Relaxed structures: Ni

In pure Ni, a fraction x of the Ni atoms was replaced by Ag. Every composition used one cell of 4 atoms, and the atoms and the lattice relaxed.

NiAg (P4/mmm), spin-polarized, relaxed in PBEsol (VASP):
{"group": "P4/mmm", "cell": {"a": 2.694, "c": 3.704}, "sites": [["Ag", "1a", 0, 0, 0], ["Ni", "1d", 0.5, 0.5, 0.5]]}

NiAg3 (Pm-3m), relaxed in PBEsol (VASP):
{"group": "Pm-3m", "cell": {"a": 3.919}, "sites": [["Ag", "3d", 0, 0, 0.5], ["Ni", "1b", 0.5, 0.5, 0.5]]}
